Computed properties of SrLaRu2Si2 (P4mm)

SrLaRu2Si2 was derived from SrLaRu2Ge2 (P4mm) by replacing Ge by Si.

We optimised the atoms and lattice with plane-wave r2SCAN in our DFT code, keeping the symmetry. We then ran AM05+SOC (VASP) on the result. For comparison we relaxed it with the hybrid HSE06 (our DFT code) and PBEsol (our DFT code).

Computing times, on virtual CPUs of a shared AMD EPYC server
Method | k-points | One run
r2SCAN (our DFT code) | 9×9×6 | 68 s on 1 CPU
r2SCAN (VASP) | 9×9×6 | not given
PBEsol (our DFT code) | 9×9×6 | 37 s on 1 CPU
AM05+SOC (VASP) | 9×9×6 | not given
r2SCAN+SOC (our DFT code) | 9×9×6 | 1.8 min on 1 CPU
HSE06 (our DFT code) | 7×7×5 | 49 s on 4 CPUs
PBEsol+DMFT (w2dynamics) | 8×8×6 | not given
One run is the wall time to compute the 6-atom cell from scratch, at fixed geometry with those k-points, plus any analysis of its bands, orbitals and charges, which differs between methods. DMFT's k-points and times are for primitive cells, which can have fewer atoms, and one run covers its bands and all the iterations of its loop.

HSE06 tends to make a metal's bands too wide and its moments too large, so a GGA is often nearer to measurement. The density of states is a broadened average over interpolated bands, and can be 20% or more from the value at the Fermi level itself.

Tetragonal, P4mm (No. 99), with a = 4.264 Å, c = 7.421 Å
Si 1a (0, 0, 0.519), 1b (1/2, 1/2, 0.823)
Sr 1a (0, 0, 0.996)
Ru 2c (0, 1/2, 0.670)
La 1b (1/2, 1/2, 0.376)

At 0 K, PBEsol finds no imaginary vibration at the zone centre.

Property | Method and value
Formation energy (eV/atom) | r2SCAN gives −0.735, HSE06 gives −0.803, PBEsol gives −0.683
Volume per atom (Å³) | r2SCAN gives 22.49, HSE06 gives 22.77, PBEsol gives 21.48
Bulk modulus (GPa) | HSE06 gives 44, PBEsol gives 56
Density of states at E_F (states/eV per atom) | r2SCAN gives 0.62, HSE06 gives 0.50, PBEsol gives 0.71, AM05+SOC gives 0.71
Shear modulus (GPa) | HSE06 gives 38, PBEsol gives 39
Debye temperature from elasticity (K) | HSE06 gives 292, PBEsol gives 298
Highest phonon at Γ (cm⁻¹) | HSE06 gives 373, PBEsol gives 364

It has no band gap in r2SCAN. It has none in HSE06 either. OFR2 in the program VASP has no result, as it failed a test of convergence. Dynamical mean-field theory (PBEsol+DMFT in w2dynamics; U = 4.7 eV and J = 0.62 eV on Ru d; no 4f states) describes the paramagnet at 600 K. Such results depend on U and J. The paramagnet is a Fermi liquid. It has a mass enhancement of 1.0 and no large unscreened d moment.